Relaxed structures: HgZn4S3Te2

Films of HgZn4S3Te2 with (11-20) faces were cut to different thicknesses. Each has the bulk's composition, and bare surfaces. Indices refer to the conventional cell of the ordered crystal (R3m). The in-plane lattice was held at the bulk's, and all atoms relaxed.

HgZn4S3Te2 (R3m), relaxed in PBEsol (VASP):
{"group": "R3m", "cell": {"a": 4.068, "c": 49.98}, "sites": [["Hg", "3a", 0, 0, 0.5327], ["S", "3a", 0, 0, 0.2182], ["S", "3a", 0, 0, 0.4818], ["S", "3a", 0, 0, 0.683], ["Te", "3a", 0, 0, 0.0834], ["Te", "3a", 0, 0, 0.9512], ["Zn", "3a", 0, 0, 0.0036], ["Zn", "3a", 0, 0, 0.1359], ["Zn", "3a", 0, 0, 0.2641], ["Zn", "3a", 0, 0, 0.7294]]}

HgZn4S3Te2 (R3m), relaxed in PBEsol+D3(BJ) (SIESTA):
{"group": "R3m", "cell": {"a": 4.05, "c": 49.883}, "sites": [["Hg", "3a", 0, 0, 0.5327], ["S", "3a", 0, 0, 0.2177], ["S", "3a", 0, 0, 0.482], ["S", "3a", 0, 0, 0.6827], ["Te", "3a", 0, 0, 0.0837], ["Te", "3a", 0, 0, 0.9514], ["Zn", "3a", 0, 0, 0.0042], ["Zn", "3a", 0, 0, 0.1364], ["Zn", "3a", 0, 0, 0.2636], ["Zn", "3a", 0, 0, 0.7289]]}

The (11-20) surface of HgZn4S3Te2 (R3m), 4.1 Å film, relaxed in r2SCAN (VASP):
20
Lattice="16.9369 -0.0012 0 -0.9908 7.0274 0 0 0 15.0341" pbc="T T F"
Te 12.208 2.897 6.1
Te 1.924 3.85 6.093
S 5.383 1.844 6.237
S 9.184 0.3 6.652
S 15.203 5.524 6.692
Zn 3.291 1.914 7.117
Zn -0.432 3.717 7.118
Zn 9.918 2.383 7.161
Zn 13.089 4.992 7.305
Hg 6.801 0.097 7.35
Zn 13.585 1.478 7.729
Hg 6.306 3.611 7.684
Zn 0.063 0.203 7.916
Zn 2.796 5.428 7.917
Zn 9.423 5.897 7.873
S 15.698 2.011 8.342
S 8.689 3.814 8.382
S 4.888 5.357 8.797
Te 2.419 0.337 8.941
Te 11.713 6.41 8.934

The (11-20) surface of HgZn4S3Te2 (R3m), 4.1 Å film, relaxed in PBEsol (VASP):
20
Lattice="16.8248 0 0 -0.9837 6.9774 0 0 0 15.0341" pbc="T T F"
Te 12.129 2.878 6.096
Te 1.907 3.807 6.089
S 5.352 1.839 6.246
S 9.123 0.304 6.629
S 15.104 5.485 6.66
Zn 3.271 1.893 7.136
Zn -0.432 3.686 7.136
Zn 9.848 2.38 7.162
Hg 6.76 0.094 7.333
Zn 13.004 4.962 7.306
Zn 13.496 1.473 7.729
Hg 6.268 3.583 7.701
Zn 0.06 0.198 7.898
Zn 2.779 5.382 7.898
Zn 9.356 5.869 7.872
S 15.596 1.996 8.374
S 8.631 3.793 8.405
S 4.86 5.328 8.788
Te 2.399 0.319 8.945
Te 11.637 6.366 8.938

The (11-20) surface of HgZn4S3Te2 (R3m), 4.1 Å film, relaxed in PBEsol+D3(BJ) (SIESTA):
20
Lattice="16.7922 0.0062 0 -0.9792 6.9455 0 0 0 15.0341" pbc="T T F"
Te 12.103 2.877 6.04
Te 1.903 3.827 6.04
S 5.365 1.814 6.191
S 9.114 0.185 6.544
S 15.064 5.568 6.557
Zn 3.281 1.906 7.136
Zn -0.457 3.745 7.14
Zn 9.828 2.273 7.161
Hg 6.745 0.059 7.318
Zn 12.983 4.979 7.294
Zn 13.472 1.506 7.74
Hg 6.255 3.532 7.716
Zn 0.032 0.272 7.894
Zn 2.792 5.379 7.898
Zn 9.339 5.746 7.873
S 15.553 2.096 8.477
S 8.625 3.658 8.49
S 4.875 5.287 8.843
Te 2.392 0.354 8.994
Te 11.613 6.35 8.994

The (11-20) surface of HgZn4S3Te2 (R3m), 6.1 Å film, relaxed in r2SCAN (VASP):
30
Lattice="16.9369 -0.0012 0 -0.9908 7.0274 0 0 0 17.0683" pbc="T T F"
Te 12.35 2.652 6.161
Te 1.935 4.047 6.17
S 5.494 2.182 6.26
S 9.324 0.019 6.59
S 15.228 5.669 6.601
Hg 6.897 0.271 6.846
Zn 3.311 2.002 6.812
Zn 13.116 4.958 6.895
Zn 9.973 2.179 7.027
Zn -0.47 3.796 7.019
Te 2.361 0.348 8.534
Zn 13.337 1.925 8.534
S 15.713 2.171 8.534
Hg 6.099 3.236 8.534
S 8.803 3.527 8.534
Zn 2.67 5.072 8.534
S 4.963 5.542 8.534
Zn 9.056 5.954 8.534
Te 11.703 6.36 8.534
Zn 15.643 6.926 8.534
Zn 9.973 2.179 10.042
Zn -0.47 3.796 10.05
Hg 6.897 0.271 10.223
Zn 13.116 4.958 10.173
Zn 3.311 2.002 10.257
S 9.324 0.019 10.479
S 15.228 5.669 10.467
S 5.494 2.182 10.808
Te 12.35 2.652 10.908
Te 1.935 4.047 10.899

The (11-20) surface of HgZn4S3Te2 (R3m), 6.1 Å film, relaxed in PBEsol (VASP):
30
Lattice="16.8248 0 0 -0.9837 6.9774 0 0 0 17.0683" pbc="T T F"
Te 12.264 2.63 6.171
Te 1.93 4.025 6.175
S 5.466 2.171 6.269
S 9.253 0.023 6.588
S 15.136 5.636 6.597
Zn 3.295 1.987 6.836
Hg 6.835 0.255 6.878
Zn 13.033 4.924 6.916
Zn 9.898 2.169 7.048
Zn -0.458 3.771 7.041
Te 2.344 0.327 8.534
Zn 13.249 1.933 8.534
S 15.613 2.144 8.534
Hg 6.079 3.192 8.534
S 8.728 3.526 8.534
Zn 2.652 5.015 8.534
S 4.935 5.484 8.534
Zn 8.987 5.935 8.534
Te 11.619 6.333 8.534
Zn 15.546 6.866 8.534
Zn 9.898 2.169 10.02
Zn -0.458 3.771 10.027
Hg 6.835 0.255 10.19
Zn 3.295 1.987 10.232
Zn 13.033 4.924 10.153
S 9.253 0.023 10.48
S 15.136 5.636 10.472
S 5.466 2.171 10.799
Te 12.264 2.63 10.897
Te 1.93 4.025 10.893

The (11-20) surface of HgZn4S3Te2 (R3m), 6.1 Å film, relaxed in PBEsol+D3(BJ) (SIESTA):
30
Lattice="16.7922 0.0062 0 -0.9792 6.9455 0 0 0 17.0683" pbc="T T F"
Te 12.263 2.6 6.13
Te 1.948 4.071 6.134
S 5.523 2.181 6.229
S 15.107 5.692 6.549
S 8.25 6.892 6.542
Zn 3.336 2.017 6.819
Hg 6.801 0.194 6.898
Zn 13.011 4.921 6.913
Zn 9.877 2.106 7.029
Zn -0.463 3.797 7.02
Te 2.325 0.374 8.534
Zn 13.202 1.981 8.534
S 15.572 2.188 8.534
Hg 6.064 3.09 8.534
S 8.693 3.449 8.534
Zn 2.62 4.999 8.534
S 4.931 5.414 8.534
Zn 8.916 5.867 8.534
Te 11.567 6.321 8.534
Zn 15.462 6.863 8.534
Zn 9.877 2.106 10.039
Zn -0.463 3.797 10.048
Hg 6.801 0.194 10.171
Zn 3.336 2.017 10.249
Zn 13.011 4.921 10.155
S 15.107 5.692 10.519
S 8.25 6.892 10.527
S 5.523 2.181 10.84
Te 12.263 2.6 10.938
Te 1.948 4.071 10.934

The (11-20) surface of HgZn4S3Te2 (R3m), 8.1 Å film, relaxed in r2SCAN (VASP):
40
Lattice="16.9369 -0.0012 0 -0.9908 7.0274 0 0 0 19.1024" pbc="T T F"
Te 12.298 2.741 6.033
Te 1.948 3.988 6.047
S 5.489 2.013 6.132
S 9.297 0.143 6.717
S 15.252 5.613 6.721
Zn 3.332 1.991 6.833
Zn 13.129 4.933 7.016
Hg 6.848 0.197 7.111
Zn 10.014 2.271 7.137
Zn -0.378 3.782 7.127
Hg 6.242 3.397 8.078
Zn 13.4 1.908 8.274
Zn 2.719 5.104 8.301
S 15.741 2.153 8.546
S 8.792 3.635 8.549
Zn 9.105 6.037 8.55
Zn 15.719 6.951 8.537
Te 2.411 0.347 8.574
Te 11.754 6.397 8.619
S 4.986 5.49 8.692
S 5.481 1.976 10.41
Te 12.249 2.883 10.483
Te 1.915 3.861 10.528
S 9.287 0.122 10.553
Zn 9.601 2.523 10.552
Zn 16.214 3.437 10.565
S 15.245 5.667 10.556
Zn 3.214 1.591 10.802
Zn 12.905 5.421 10.828
Hg 5.746 6.911 11.025
Zn 0.118 0.268 11.976
Hg 6.352 3.711 11.991
Zn 9.519 5.785 11.965
Zn 13.624 1.419 12.087
Zn 2.836 5.505 12.269
S 15.747 2.099 12.381
S 8.801 3.657 12.386
S 4.993 5.526 12.97
Te 2.443 0.475 13.055
Te 11.802 6.255 13.069

The (11-20) surface of HgZn4S3Te2 (R3m), 8.1 Å film, relaxed in PBEsol (VASP):
40
Lattice="16.8248 0 0 -0.9837 6.9774 0 0 0 19.1024" pbc="T T F"
Te 12.215 2.721 6.036
Te 1.934 3.961 6.043
S 5.441 2.04 6.183
S 9.271 0.132 6.716
S 15.157 5.588 6.729
Zn 3.293 1.977 6.882
Zn 13.049 4.889 7.049
Hg 6.846 0.238 7.063
Zn -0.368 3.763 7.144
Zn 9.956 2.261 7.166
Hg 6.164 3.281 8.239
Zn 13.306 1.901 8.268
Zn 2.701 5.065 8.284
S 15.631 2.137 8.548
Te 2.387 0.335 8.612
S 8.719 3.607 8.565
S 4.962 5.47 8.628
Zn 9.046 5.991 8.572
Te 11.675 6.355 8.639
Zn 15.603 6.901 8.558
S 9.211 0.118 10.538
S 5.454 1.981 10.474
Zn 9.538 2.502 10.531
Te 12.167 2.866 10.463
Zn 16.095 3.413 10.545
Te 1.895 3.824 10.49
S 15.14 5.626 10.555
Zn 3.193 1.577 10.818
Zn 12.814 5.39 10.834
Hg 5.672 6.77 10.863
Zn 9.464 5.749 11.936
Zn 0.123 0.274 11.959
Hg 6.354 3.726 12.04
Zn 13.541 1.4 12.053
Zn 2.801 5.465 12.221
S 15.648 2.1 12.373
S 8.779 3.62 12.386
S 4.95 5.528 12.92
Te 2.426 0.472 13.059
Te 11.723 6.21 13.066

The (11-20) surface of HgZn4S3Te2 (R3m), 8.1 Å film, relaxed in PBEsol+D3(BJ) (SIESTA):
40
Lattice="16.7922 0.0062 0 -0.9792 6.9455 0 0 0 19.1024" pbc="T T F"
Te 12.193 2.707 5.969
Te 1.968 3.982 5.999
S 5.47 1.996 6.137
S 9.223 0.099 6.67
S 15.115 5.603 6.676
Zn 3.328 1.997 6.921
Zn 13.029 4.838 7.121
Hg 6.804 0.204 7.191
Zn 9.951 2.221 7.179
Zn -0.338 3.793 7.16
Zn 13.291 1.934 8.213
Hg 6.177 3.275 8.156
Zn 2.708 5.038 8.272
Zn 15.521 6.874 8.544
Te 2.357 0.333 8.629
S 15.603 2.156 8.555
S 8.694 3.583 8.574
Zn 8.993 5.965 8.553
S 4.963 5.405 8.738
Te 11.64 6.358 8.684
S 5.452 1.932 10.364
Te 12.129 2.886 10.419
S 9.183 0.111 10.529
Zn 9.483 2.493 10.55
Te 1.867 3.806 10.473
S 15.113 5.629 10.547
Zn 16.011 3.402 10.559
Zn 3.198 1.565 10.83
Zn 12.802 5.407 10.89
Hg 5.687 6.747 10.946
Zn 0.151 0.321 11.942
Hg 6.315 3.677 11.912
Zn 9.461 5.694 11.924
Zn 13.519 1.366 11.982
Zn 2.838 5.47 12.181
S 15.604 2.131 12.427
S 8.734 3.572 12.432
S 4.98 5.468 12.965
Te 2.458 0.509 13.103
Te 11.703 6.18 13.134
